Relaxed structures: Si5GeN8

A uniaxial stress strained Si5GeN8 along [100]. Positive strain is tensile. Indices refer to the conventional cell of the ordered crystal (Pm). On the hexagonal axes of the simpler crystal in which Ge and Si aren't told apart, [100] is of the type <11-20>. The atoms and the rest of the lattice relaxed, so that the only stress is the imposed one.

Si5GeN8 (Pm), -3% uniaxial strain along [100], relaxed in PBEsol (GPAW):
{"group": "Pm", "cell": {"a": 7.465, "b": 2.96, "c": 7.75, "beta": 118.7}, "sites": [["Ge", "1a", 0.2296, 0, 0.8308], ["N", "1a", 0.3332, 0, 0.3082], ["N", "1a", 0.3405, 0, 0.6656], ["N", "1a", 0.7043, 0, 0.0286], ["N", "1a", 0.9579, 0, 0.6458], ["N", "1b", 0.0314, 0.5, 0.3341], ["N", "1b", 0.2912, 0.5, 0.9843], ["N", "1b", 0.6631, 0.5, 0.3266], ["N", "1b", 0.6786, 0.5, 0.7037], ["Si", "1a", 0.1742, 0, 0.4139], ["Si", "1a", 0.6039, 0, 0.7711], ["Si", "1b", 0.4029, 0.5, 0.2377], ["Si", "1b", 0.7692, 0.5, 0.1707], ["Si", "1b", 0.82, 0.5, 0.5792]]}

Si5GeN8 (Pm), -1.5% uniaxial strain along [100], relaxed in PBEsol (GPAW):
{"group": "Pm", "cell": {"a": 7.581, "b": 2.954, "c": 7.739, "beta": 119.22}, "sites": [["Ge", "1a", 0.231, 0, 0.8293], ["N", "1a", 0.334, 0, 0.3071], ["N", "1a", 0.3388, 0, 0.6629], ["N", "1a", 0.7013, 0, 0.0286], ["N", "1a", 0.9585, 0, 0.652], ["N", "1b", 0.0303, 0.5, 0.3307], ["N", "1b", 0.297, 0.5, 0.9843], ["N", "1b", 0.6648, 0.5, 0.3293], ["N", "1b", 0.6753, 0.5, 0.7025], ["Si", "1a", 0.1738, 0, 0.4091], ["Si", "1a", 0.6001, 0, 0.7695], ["Si", "1b", 0.4066, 0.5, 0.2389], ["Si", "1b", 0.768, 0.5, 0.1717], ["Si", "1b", 0.8206, 0.5, 0.5841]]}

Si5GeN8 (Pm), +1.5% uniaxial strain along [100], relaxed in PBEsol (GPAW):
{"group": "Pm", "cell": {"a": 7.72, "b": 2.943, "c": 7.731, "beta": 119.26}, "sites": [["Ge", "1a", 0.4068, 0, 0.2327], ["N", "1a", 0.0301, 0, 0.335], ["N", "1a", 0.296, 0, 0.9596], ["N", "1a", 0.6674, 0, 0.6965], ["N", "1a", 0.6781, 0, 0.3363], ["N", "1b", 0.323, 0.5, 0.3066], ["N", "1b", 0.3334, 0.5, 0.6674], ["N", "1b", 0.704, 0.5, 0.0284], ["N", "1b", 0.9693, 0.5, 0.6703], ["Si", "1a", 0.7728, 0, 0.1729], ["Si", "1a", 0.827, 0, 0.5938], ["Si", "1b", 0.1716, 0.5, 0.4125], ["Si", "1b", 0.2282, 0.5, 0.8216], ["Si", "1b", 0.5922, 0.5, 0.7664]]}

Si5GeN8 (Pm), +3% uniaxial strain along [100], relaxed in PBEsol (GPAW):
{"group": "Pm", "cell": {"a": 7.712, "b": 2.939, "c": 7.72, "beta": 118.18}, "sites": [["Ge", "1a", 0.4091, 0, 0.233], ["N", "1a", 0.0315, 0, 0.3352], ["N", "1a", 0.2914, 0, 0.9603], ["N", "1a", 0.665, 0, 0.6946], ["N", "1a", 0.6793, 0, 0.3354], ["N", "1b", 0.3273, 0.5, 0.3104], ["N", "1b", 0.3323, 0.5, 0.6683], ["N", "1b", 0.7062, 0.5, 0.0276], ["N", "1b", 0.9679, 0.5, 0.6685], ["Si", "1a", 0.7765, 0, 0.1725], ["Si", "1a", 0.8257, 0, 0.5913], ["Si", "1b", 0.1731, 0.5, 0.4148], ["Si", "1b", 0.2244, 0.5, 0.822], ["Si", "1b", 0.5904, 0.5, 0.766]]}

Si5GeN8 (Pm), +3% uniaxial strain along [100], other dimensions held, relaxed in PBEsol (GPAW):
{"group": "Pm", "cell": {"a": 7.79, "b": 2.947, "c": 7.804, "beta": 118.89}, "sites": [["Ge", "1a", 0.4076, 0, 0.2314], ["N", "1a", 0.0313, 0, 0.3352], ["N", "1a", 0.2936, 0, 0.9588], ["N", "1a", 0.6668, 0, 0.6969], ["N", "1a", 0.6785, 0, 0.3362], ["N", "1b", 0.3249, 0.5, 0.3074], ["N", "1b", 0.3329, 0.5, 0.6675], ["N", "1b", 0.7049, 0.5, 0.0292], ["N", "1b", 0.968, 0.5, 0.6691], ["Si", "1a", 0.7751, 0, 0.1745], ["Si", "1a", 0.8253, 0, 0.5928], ["Si", "1b", 0.1736, 0.5, 0.4132], ["Si", "1b", 0.2258, 0.5, 0.8201], ["Si", "1b", 0.5916, 0.5, 0.7677]]}
